Relaxed structures: SnSiGe2

In SnSiGe2, every Si atom was replaced by C, Ga, As or Pb. Each began in the structure of SnSiGe2, and the atoms and the lattice relaxed within its symmetry.

SnSiGe2 (Pmm2), unstable to distortion according to a learned potential, relaxed in PBEsol (GPAW):
{"group": "Pmm2", "cell": {"a": 5.193, "b": 5.227, "c": 2.909}, "sites": [["Ge", "1c", 0.5, 0, 0.3142], ["Ge", "1d", 0.5, 0.5, 0.5215], ["Si", "1b", 0, 0.5, 0.6962], ["Sn", "1a", 0, 0, 0.9681]]}

SnPbGe2 (Pmm2), unstable to distortion according to a learned potential, relaxed in PBEsol (GPAW):
{"group": "Pmm2", "cell": {"a": 5.446, "b": 5.573, "c": 3.147}, "sites": [["Ge", "1c", 0.5, 0, 0.3464], ["Ge", "1d", 0.5, 0.5, 0.3472], ["Pb", "1b", 0, 0.5, 0.7049], ["Sn", "1a", 0, 0, 0.1016]]}

SnGaGe2 (Pmm2), held on the lattice of SnSiGe2, relaxed in PBEsol (GPAW):
{"group": "Pmm2", "cell": {"a": 5.193, "b": 5.227, "c": 2.908}, "sites": [["Ga", "1b", 0, 0.5, 0.6724], ["Ge", "1c", 0.5, 0, 0.3248], ["Ge", "1d", 0.5, 0.5, 0.4889], ["Sn", "1a", 0, 0, 0.0139]]}
